Relaxed structures: Ca2NH

Films of Ca2NH with (11-20) faces were cut to different thicknesses. Each has the bulk's composition, and bare surfaces. Indices refer to the conventional cell of the ordered crystal (R-3m). On the cubic axes of the simpler crystal in which H and N aren't told apart, (11-20) is of the type {110}. The in-plane lattice was held at the bulk's, and all atoms relaxed.

Ca2NH (R-3m), relaxed in HSE06:
{"group": "R-3m", "cell": {"a": 3.56, "c": 17.538}, "sites": [["Ca", "6c", 0, 0, 0.2629], ["H", "3b", 0, 0, 0.5], ["N", "3a", 0, 0, 0]]}

Ca2NH (R-3m), relaxed in r2SCAN+rVV10:
{"group": "R-3m", "cell": {"a": 3.548, "c": 17.362}, "sites": [["Ca", "6c", 0, 0, 0.2619], ["H", "3b", 0, 0, 0.5], ["N", "3a", 0, 0, 0]]}

The (11-20) surface of Ca2NH (R-3m), 3.5 Å film, relaxed in HSE06:
8
Lattice="6.1973 0.0068 0 -2.0509 5.8144 0 0 0 14.7639" pbc="T T F"
Ca 0.813 1.616 6.642
Ca 3.334 4.205 6.642
H 3.099 0.003 6.768
N -1.025 2.907 6.895
N 0 0 7.868
H 2.073 2.911 7.996
Ca 4.359 1.298 8.122
Ca -0.213 4.524 8.122

The (11-20) surface of Ca2NH (R-3m), 3.5 Å film, relaxed in PBEsol:
8
Lattice="6.1231 0.0002 0 -2.0325 5.7621 0 0 0 14.7639" pbc="T T F"
Ca 0.816 1.595 6.625
Ca 3.275 4.167 6.625
H 3.062 0 6.758
N -1.016 2.881 6.91
N 0 0 7.853
H 2.045 2.881 8.006
Ca 4.291 1.286 8.138
Ca -0.2 4.476 8.138

The (11-20) surface of Ca2NH (R-3m), 3.5 Å film, relaxed in r2SCAN:
8
Lattice="6.1783 0.0018 0 -2.0493 5.8097 0 0 0 14.7639" pbc="T T F"
Ca 0.82 1.61 6.632
Ca 3.309 4.202 6.632
H 3.089 0.001 6.761
N -1.025 2.905 6.898
N 0 0 7.866
H 2.064 2.906 8.003
Ca 4.334 1.297 8.132
Ca -0.205 4.515 8.132

The (11-20) surface of Ca2NH (R-3m), 3.5 Å film, relaxed in r2SCAN+rVV10:
8
Lattice="6.1396 -0.0062 0 -2.044 5.7946 0 0 0 14.7639" pbc="T T F"
Ca 0.82 1.598 6.626
Ca 3.276 4.191 6.626
H 3.07 -0.003 6.756
N -1.022 2.897 6.889
N 0 0 7.875
H 2.048 2.894 8.008
Ca 4.298 1.293 8.138
Ca -0.202 4.495 8.138

The (11-20) surface of Ca2NH (R-3m), 7.1 Å film, relaxed in HSE06:
16
Lattice="6.1973 0.0068 0 -2.0509 5.8144 0 0 0 18.2916" pbc="T T F"
Ca 0.767 1.535 6.587
Ca 3.379 4.286 6.587
N -1.025 2.907 6.706
H 3.099 0.003 6.856
N 0 0 8.09
H 2.073 2.911 8.092
Ca 4.321 1.466 8.218
Ca -0.174 4.355 8.218
Ca 0.851 1.448 10.074
Ca 3.295 4.373 10.074
H 3.099 0.003 10.2
N -1.025 2.907 10.201
H 2.073 2.911 11.436
N 0 0 11.586
Ca 4.405 1.379 11.704
Ca -0.259 4.442 11.704

The (11-20) surface of Ca2NH (R-3m), 7.1 Å film, relaxed in PBEsol:
16
Lattice="6.1231 0.0002 0 -2.0325 5.7621 0 0 0 18.2916" pbc="T T F"
Ca 0.774 1.514 6.599
Ca 3.316 4.249 6.599
N -1.016 2.881 6.743
H 3.062 0 6.866
N 0 0 8.095
H 2.045 2.881 8.112
Ca 4.251 1.448 8.237
Ca -0.16 4.314 8.237
Ca 0.856 1.433 10.054
Ca 3.235 4.329 10.054
H 3.062 0 10.179
N -1.016 2.881 10.196
H 2.045 2.881 11.426
N 0 0 11.548
Ca 4.332 1.368 11.693
Ca -0.242 4.395 11.693

The (11-20) surface of Ca2NH (R-3m), 7.1 Å film, relaxed in r2SCAN:
16
Lattice="6.1783 0.0018 0 -2.0493 5.8097 0 0 0 18.2916" pbc="T T F"
Ca 0.777 1.528 6.584
Ca 3.352 4.284 6.584
N -1.025 2.905 6.713
H 3.089 0.001 6.86
N 0 0 8.095
H 2.064 2.906 8.102
Ca 4.298 1.462 8.223
Ca -0.169 4.349 8.223
Ca 0.856 1.444 10.069
Ca 3.273 4.367 10.069
H 3.089 0.001 10.19
N -1.025 2.905 10.197
H 2.064 2.906 11.431
N 0 0 11.579
Ca 4.376 1.379 11.707
Ca -0.247 4.433 11.707

The (11-20) surface of Ca2NH (R-3m), 7.1 Å film, relaxed in r2SCAN+rVV10:
16
Lattice="6.1396 -0.0062 0 -2.044 5.7946 0 0 0 18.2916" pbc="T T F"
Ca 0.78 1.518 6.584
Ca 3.316 4.27 6.584
N -1.022 2.897 6.713
H 3.07 -0.003 6.859
N 0 0 8.102
H 2.048 2.894 8.114
Ca 4.263 1.454 8.229
Ca -0.167 4.334 8.229
Ca 0.855 1.437 10.062
Ca 3.241 4.352 10.062
H 3.07 -0.003 10.177
N -1.022 2.897 10.19
H 2.048 2.894 11.433
N 0 0 11.578
Ca 4.338 1.373 11.708
Ca -0.242 4.415 11.708

The (11-20) surface of Ca2NH (R-3m), 10.6 Å film, relaxed in HSE06:
24
Lattice="6.1973 0.0068 0 -2.0509 5.8144 0 0 0 21.8193" pbc="T T F"
Ca 0.759 1.531 6.575
Ca 3.388 4.29 6.575
N -1.025 2.907 6.664
H 3.099 0.003 6.824
N 0 0 8.121
H 2.073 2.911 8.117
Ca 4.303 1.485 8.209
Ca -0.156 4.336 8.209
Ca 0.809 1.391 10.026
Ca 3.337 4.43 10.026
H 3.099 0.003 10.129
N -1.025 2.907 10.083
N 0 0 11.736
H 2.073 2.911 11.69
Ca 4.363 1.522 11.793
Ca -0.216 4.299 11.793
Ca 0.869 1.429 13.61
Ca 3.277 4.392 13.61
H 3.099 0.003 13.702
N -1.025 2.907 13.699
H 2.073 2.911 14.995
N 0 0 15.155
Ca 4.413 1.383 15.244
Ca -0.267 4.438 15.244

The (11-20) surface of Ca2NH (R-3m), 10.6 Å film, relaxed in PBEsol:
24
Lattice="6.1231 0.0002 0 -2.0325 5.7621 0 0 0 21.8193" pbc="T T F"
Ca 0.767 1.509 6.604
Ca 3.323 4.253 6.604
N -1.016 2.881 6.718
H 3.062 0 6.853
N 0 0 8.141
Ca 4.234 1.466 8.241
H 2.045 2.881 8.154
Ca -0.144 4.297 8.241
Ca 0.815 1.382 10.03
Ca 3.275 4.38 10.03
H 3.062 0 10.131
N -1.016 2.881 10.098
N 0 0 11.721
H 2.045 2.881 11.688
Ca 4.291 1.499 11.789
Ca -0.201 4.263 11.789
Ca 0.873 1.415 13.578
Ca 3.218 4.347 13.578
H 3.062 0 13.665
N -1.016 2.881 13.678
H 2.045 2.881 14.967
N 0 0 15.102
Ca 4.339 1.372 15.215
Ca -0.249 4.39 15.215

The (11-20) surface of Ca2NH (R-3m), 10.6 Å film, relaxed in r2SCAN:
24
Lattice="6.1783 0.0018 0 -2.0493 5.8097 0 0 0 21.8193" pbc="T T F"
Ca 0.77 1.524 6.574
Ca 3.359 4.287 6.574
N -1.025 2.905 6.674
H 3.089 0.001 6.831
N 0 0 8.125
H 2.064 2.906 8.128
Ca 4.281 1.479 8.214
Ca -0.152 4.332 8.214
Ca 0.815 1.391 10.026
Ca 3.314 4.42 10.026
H 3.089 0.001 10.126
N -1.025 2.905 10.085
N 0 0 11.734
H 2.064 2.906 11.693
Ca 4.338 1.515 11.793
Ca -0.209 4.296 11.793
Ca 0.873 1.427 13.605
Ca 3.256 4.384 13.605
H 3.089 0.001 13.691
N -1.025 2.905 13.695
H 2.064 2.906 14.988
N 0 0 15.146
Ca 4.384 1.383 15.245
Ca -0.255 4.429 15.245

The (11-20) surface of Ca2NH (R-3m), 10.6 Å film, relaxed in r2SCAN+rVV10:
24
Lattice="6.1396 -0.0062 0 -2.044 5.7946 0 0 0 21.8193" pbc="T T F"
Ca 0.774 1.514 6.577
Ca 3.322 4.274 6.577
N -1.022 2.897 6.678
H 3.07 -0.003 6.835
N 0 0 8.133
H 2.048 2.894 8.146
Ca 4.247 1.47 8.224
Ca -0.152 4.318 8.224
Ca 0.816 1.387 10.026
Ca 3.28 4.401 10.026
H 3.07 -0.003 10.123
N -1.022 2.897 10.085
N 0 0 11.734
H 2.048 2.894 11.696
Ca 4.302 1.504 11.793
Ca -0.206 4.285 11.793
Ca 0.87 1.421 13.596
Ca 3.225 4.367 13.596
H 3.07 -0.003 13.673
N -1.022 2.897 13.686
H 2.048 2.894 14.985
N 0 0 15.141
Ca 4.344 1.377 15.242
Ca -0.248 4.412 15.242

The (11-20) surface of Ca2NH (R-3m), 14.1 Å film, relaxed in HSE06:
32
Lattice="6.1973 0.0068 0 -2.0509 5.8144 0 0 0 25.347" pbc="T T F"
Ca 0.758 1.531 6.561
N -1.025 2.907 6.642
Ca 3.388 4.291 6.561
H 3.099 0.003 6.801
N 0 0 8.114
H 2.073 2.911 8.109
Ca 4.299 1.487 8.191
Ca -0.153 4.334 8.191
Ca 0.799 1.39 10.01
N -1.025 2.907 10.05
Ca 3.347 4.431 10.01
H 3.099 0.003 10.091
H 2.073 2.911 11.74
N 0 0 11.752
Ca 4.341 1.533 11.786
Ca -0.195 4.288 11.786
H 3.099 0.003 13.607
Ca 0.831 1.381 13.561
N -1.025 2.907 13.595
Ca 3.316 4.44 13.561
N 0 0 15.297
Ca 4.373 1.524 15.337
H 2.073 2.911 15.256
Ca -0.226 4.297 15.337
H 3.099 0.003 17.238
Ca 0.872 1.427 17.156
N -1.025 2.907 17.233
Ca 3.274 4.394 17.156
H 2.073 2.911 18.546
N 0 0 18.705
Ca 4.414 1.383 18.786
Ca -0.267 4.438 18.786

The (11-20) surface of Ca2NH (R-3m), 14.1 Å film, relaxed in PBEsol:
32
Lattice="6.1231 0.0002 0 -2.0325 5.7621 0 0 0 25.347" pbc="T T F"
Ca 0.768 1.508 6.606
Ca 3.323 4.254 6.606
N -1.016 2.881 6.71
H 3.062 0 6.845
N 0 0 8.151
Ca 4.231 1.468 8.238
H 2.045 2.881 8.16
Ca -0.141 4.295 8.238
Ca 0.806 1.381 10.031
Ca 3.284 4.382 10.031
H 3.062 0 10.11
N -1.016 2.881 10.079
H 2.045 2.881 11.749
N 0 0 11.757
Ca 4.272 1.509 11.796
Ca -0.181 4.254 11.796
H 3.062 0 13.598
Ca 0.835 1.373 13.551
N -1.016 2.881 13.59
Ca 3.256 4.39 13.551
H 2.045 2.881 15.237
N 0 0 15.268
Ca 4.3 1.5 15.316
Ca -0.21 4.262 15.316
Ca 0.875 1.414 17.109
Ca 3.215 4.349 17.109
H 3.062 0 17.187
N -1.016 2.881 17.196
H 2.045 2.881 18.502
N 0 0 18.637
Ca 4.339 1.373 18.741
Ca -0.248 4.39 18.741

The (11-20) surface of Ca2NH (R-3m), 14.1 Å film, relaxed in r2SCAN:
32
Lattice="6.1783 0.0018 0 -2.0493 5.8097 0 0 0 25.347" pbc="T T F"
Ca 0.769 1.524 6.561
Ca 3.36 4.288 6.561
N -1.025 2.905 6.653
H 3.089 0.001 6.81
N 0 0 8.12
H 2.064 2.906 8.122
Ca 4.278 1.481 8.198
Ca -0.149 4.331 8.198
Ca 0.806 1.39 10.012
Ca 3.323 4.421 10.012
H 3.089 0.001 10.091
N -1.025 2.905 10.053
H 2.064 2.906 11.743
N 0 0 11.752
Ca 4.318 1.525 11.787
Ca -0.189 4.287 11.787
H 3.089 0.001 13.604
Ca 0.835 1.382 13.56
N -1.025 2.905 13.595
Ca 3.294 4.43 13.56
N 0 0 15.294
Ca 4.348 1.517 15.335
H 2.064 2.906 15.256
Ca -0.219 4.295 15.335
Ca 0.875 1.426 17.149
Ca 3.254 4.386 17.149
H 3.089 0.001 17.225
N -1.025 2.905 17.227
H 2.064 2.906 18.537
N 0 0 18.694
Ca 4.384 1.383 18.786
Ca -0.255 4.428 18.786

The (11-20) surface of Ca2NH (R-3m), 14.1 Å film, relaxed in r2SCAN+rVV10:
32
Lattice="6.1396 -0.0062 0 -2.044 5.7946 0 0 0 25.347" pbc="T T F"
Ca 0.773 1.514 6.569
Ca 3.323 4.275 6.569
N -1.022 2.897 6.662
H 3.07 -0.003 6.818
N 0 0 8.132
H 2.048 2.894 8.144
Ca 4.245 1.472 8.211
Ca -0.149 4.317 8.211
Ca 0.807 1.386 10.017
Ca 3.288 4.402 10.017
H 3.07 -0.003 10.094
N -1.022 2.897 10.057
H 2.048 2.894 11.748
N 0 0 11.755
Ca 4.283 1.512 11.79
Ca -0.187 4.276 11.79
H 3.07 -0.003 13.599
Ca 0.835 1.379 13.557
N -1.022 2.897 13.592
Ca 3.261 4.41 13.557
N 0 0 15.29
Ca 4.31 1.505 15.33
H 2.048 2.894 15.253
Ca -0.215 4.284 15.33
Ca 0.873 1.42 17.136
Ca 3.223 4.369 17.136
H 3.07 -0.003 17.203
N -1.022 2.897 17.215
H 2.048 2.894 18.529
N 0 0 18.685
Ca 4.345 1.377 18.778
Ca -0.249 4.411 18.778
